Tetragonal TaZrCo4Mo2 from first principles

This crystal was modelled from TaNbW4Mo2 (P-4m2) by replacing W by Co, then replacing Nb by Zr.

The geometry is from r2SCAN (VASP, 500 eV cutoff) under symmetry constraints. Values from PBEsol (VASP) and the machine-learned potential PET-OMat-S follow a separate relaxation.

Computing times, on virtual CPUs of a shared AMD EPYC server
Method | k-points | One run
r2SCAN (VASP) | 9×9×7 | not given
r2SCAN (GPAW) | 9×9×7 | 4.5 min on 8 CPUs
PBEsol (VASP) | 9×9×7 | not given
r2SCAN-L (VASP) | 9×9×7 | not given
PET-OMat-S | n/a | under 1 s on 1 CPU
One run is the wall time to compute the 8-atom cell from scratch, at fixed geometry with those k-points, plus any analysis of its bands, orbitals and charges, which differs between methods.

The properties listed below are for a state with no moment on Co. The density of states is a broadened average over interpolated bands, and can be 20% or more from the value at the Fermi level itself.

Formation energy (eV/atom): r2SCAN gives 0.290, PBEsol gives 0.121, PET-OMat-S gives 0.144
Volume per atom (Å³): r2SCAN gives 13.64, PBEsol gives 13.41, PET-OMat-S gives 13.93
Bulk modulus (GPa): PET-OMat-S gives 174
Density of states at E_F (states/eV per atom): r2SCAN gives 0.95, PBEsol gives 0.98

It has no band gap in r2SCAN, and the states at the Fermi level are mainly Co d and Mo d.

At 0 K, PET-OMat-S finds no imaginary vibration in a supercell of 64 atoms. In r2SCAN it is unstable against its elements.

The crystal is tetragonal, P-4m2 (No. 115), with a = 4.250 Å, c = 6.042 Å. Its sites are Zr 1c (1/2, 1/2, 1/2); Mo 2g (1/2, 0, 0.244); Ta 1a (0, 0, 0); Co 1b (1/2, 1/2, 0), 1d (0, 0, 1/2), 2g (0, 1/2, 0.238).